Mn2Fe4PdPtCo4 (C2/m)

This crystal was derived from MnFe2PtNi2 (P2/m; itself made from NiFe by substitution) by replacing Ni by Co, then replacing 50% of the Pt by Pd in an ordered pattern.

VASP relaxed the cell in r2SCAN, with PBE PAW potentials (Mn_pv, Fe, Co, Pd, Pt), a 500 eV cutoff, Gaussian smearing of 0.1 eV. A copy was also relaxed with PBEsol (VASP) and the machine-learned potential MACE-MPA-0.

Computing times, on virtual CPUs of a shared Intel Xeon server
Method | k-points | One run
r2SCAN (VASP) | 7×7×5 | not given
r2SCAN (GPAW) | 7×7×5 | 25 min on 8 CPUs
PBEsol (VASP) | 7×7×5 | not given
rMS-RPBEl (VASP) | 7×7×5 | not given
MACE-MPA-0 | n/a | under 1 s on 1 CPU
PBEsol+DMFT (w2dynamics) | 8×8×6 | not given
One run is the wall time to compute the 12-atom cell from scratch, at fixed geometry with those k-points, plus any analysis of its bands, orbitals and charges, which differs between methods. DMFT's k-points and times are for primitive cells, which can have fewer atoms, and one run covers its bands and all the iterations of its loop.

r2SCAN tends to overstate a metal's moments. The formation energy's elemental references include antiferromagnetic fcc Mn. The spins were started parallel, and another order may lie lower.

Method | Formation energy (eV/atom) | Spin moment per atom (μB) | Volume per atom (Å³) | Bulk modulus (GPa)
r2SCAN | −0.250 | 2.37 | 12.70 | n/a
PBEsol | 0.014 | 2.16 | 12.10 | n/a
MACE-MPA-0 | −0.053 | n/a | 12.74 | 176

It has no band gap in r2SCAN. r2SCAN-L in the program VASP has no result, as it failed a test of convergence. Dynamical mean-field theory (PBEsol+DMFT in w2dynamics; U = 7.3 eV and J = 0.88 eV on Co d; U = 6.6 eV and J = 0.82 eV on Fe d; U = 6 eV and J = 0.76 eV on Mn d; U = 5.1 eV and J = 0.7 eV on Pd d) describes the paramagnet at 600 K. Such results depend on U and J. The paramagnet is a bad metal, in which d electrons of Mn and Fe scatter too strongly to form quasiparticles, so it has no mass enhancement. It has unscreened d moments of up to 3.7 μB.

At 0 K, MACE-MPA-0 finds no imaginary vibration in a supercell of 48 atoms.

The crystal is monoclinic (C2/m). Its primitive cell in extended XYZ format, in Å:
12
Lattice="-4.0812 2.9747 0.6921 -4.0812 -2.9747 0.6921 3.0727 0 5.754" pbc="T T T"
Mn 0 0 0
Mn -4.081 0 0.692
Fe -5.76 0.002 3.177
Fe -1.679 -0.002 2.485
Fe 0.67 -0.002 3.961
Fe -3.411 0.002 4.653
Co -3.729 -1.487 2.765
Co -3.731 1.487 2.768
Co -1.358 -1.487 4.37
Co -1.361 1.487 4.373
Pd -2.041 -1.487 0.346
Pt -2.041 1.487 0.346